Relaxed structures: Tl3SbS3

In Tl3SbS3, every S atom was replaced by O or Te. Each began in the structure of Tl3SbS3, and the atoms and the lattice relaxed within its symmetry.

Tl3SbS3 (R3m), relaxed in PBE (VASP):
{"group": "R3m", "cell": {"a": 9.788, "c": 7.666}, "sites": [["S", "9b", 0.0765, 0.5383, 0.5022], ["Sb", "3a", 0, 0, 0.9875], ["Tl", "9b", 0.0718, 0.5359, 0.1018]]}

Tl3SbS3 (R3m), relaxed in WC (GPAW):
{"group": "R3m", "cell": {"a": 9.347, "c": 7.352}, "sites": [["S", "9b", 0.0683, 0.5342, 0.5039], ["Sb", "3a", 0, 0, 0.0004], ["Tl", "9b", 0.08, 0.54, 0.0958]]}

Tl3SbTe3 (R3m), relaxed in WC (GPAW):
{"group": "R3m", "cell": {"a": 10.651, "c": 7.183}, "sites": [["Sb", "3a", 0, 0, 0.0436], ["Te", "9b", 0.066, 0.533, 0.5231], ["Tl", "9b", 0.0557, 0.5278, 0.0622]]}
